Relaxed structures: PuGa2

Biaxial strain was applied to PuGa2 in the (11-20) plane. Positive strain is tensile. The atoms and the rest of the lattice relaxed, so that the only stress is the imposed one.

PuGa2 (P6/mmm), spin-polarized, unstable to distortion according to a learned potential, relaxed in PBEsol (VASP):
{"group": "P6/mmm", "cell": {"a": 4.512, "c": 3.259}, "sites": [["Ga", "2d", "1/3", "2/3", 0.5], ["Pu", "1a", 0, 0, 0]]}

PuGa2 (P6/mmm), spin-polarized, unstable to distortion according to a learned potential, relaxed in r2SCAN (VASP):
{"group": "P6/mmm", "cell": {"a": 4.51, "c": 3.42}, "sites": [["Ga", "2d", "1/3", "2/3", 0.5], ["Pu", "1a", 0, 0, 0]]}

PuGa2 (P6/mmm), +0.75% biaxial strain in the (11-20) plane, spin-polarized, relaxed in PBEsol (VASP):
{"group": "Cmmm", "cell": {"a": 4.488, "b": 7.873, "c": 3.284}, "sites": [["Ga", "4j", 0, 0.3333, 0.5], ["Pu", "2a", 0, 0, 0]]}

PuGa2 (P6/mmm), +0.75% biaxial strain in the (11-20) plane, spin-polarized, relaxed in r2SCAN (VASP):
{"group": "Cmmm", "cell": {"a": 4.488, "b": 7.87, "c": 3.445}, "sites": [["Ga", "4j", 0, 0.3333, 0.5], ["Pu", "2a", 0, 0, 0]]}

PuGa2 (P6/mmm), +1.5% biaxial strain in the (11-20) plane, spin-polarized, relaxed in PBEsol (VASP):
{"group": "Cmmm", "cell": {"a": 4.464, "b": 7.932, "c": 3.309}, "sites": [["Ga", "4j", 0, 0.3332, 0.5], ["Pu", "2a", 0, 0, 0]]}

PuGa2 (P6/mmm), +1.5% biaxial strain in the (11-20) plane, spin-polarized, relaxed in r2SCAN (VASP):
{"group": "Cmmm", "cell": {"a": 4.466, "b": 7.928, "c": 3.471}, "sites": [["Ga", "4j", 0, 0.3333, 0.5], ["Pu", "2a", 0, 0, 0]]}

PuGa2 (P6/mmm), +2.25% biaxial strain in the (11-20) plane, spin-polarized, relaxed in PBEsol (VASP):
{"group": "Cmmm", "cell": {"a": 4.439, "b": 7.99, "c": 3.333}, "sites": [["Ga", "4j", 0, 0.3331, 0.5], ["Pu", "2a", 0, 0, 0]]}

PuGa2 (P6/mmm), +2.25% biaxial strain in the (11-20) plane, spin-polarized, relaxed in r2SCAN (VASP):
{"group": "Cmmm", "cell": {"a": 4.445, "b": 7.987, "c": 3.497}, "sites": [["Ga", "4j", 0, 0.3332, 0.5], ["Pu", "2a", 0, 0, 0]]}

PuGa2 (P6/mmm), +2.25% biaxial strain in the (11-20) plane, other dimensions held, spin-polarized, relaxed in PBEsol (VASP):
{"group": "Cmmm", "cell": {"a": 4.512, "b": 7.99, "c": 3.333}, "sites": [["Ga", "4j", 0, 0.3332, 0.5], ["Pu", "2a", 0, 0, 0]]}

PuGa2 (P6/mmm), +2.25% biaxial strain in the (11-20) plane, other dimensions held, spin-polarized, relaxed in r2SCAN (VASP):
{"group": "Cmmm", "cell": {"a": 4.51, "b": 7.987, "c": 3.497}, "sites": [["Ga", "4j", 0, 0.3332, 0.5], ["Pu", "2a", 0, 0, 0]]}
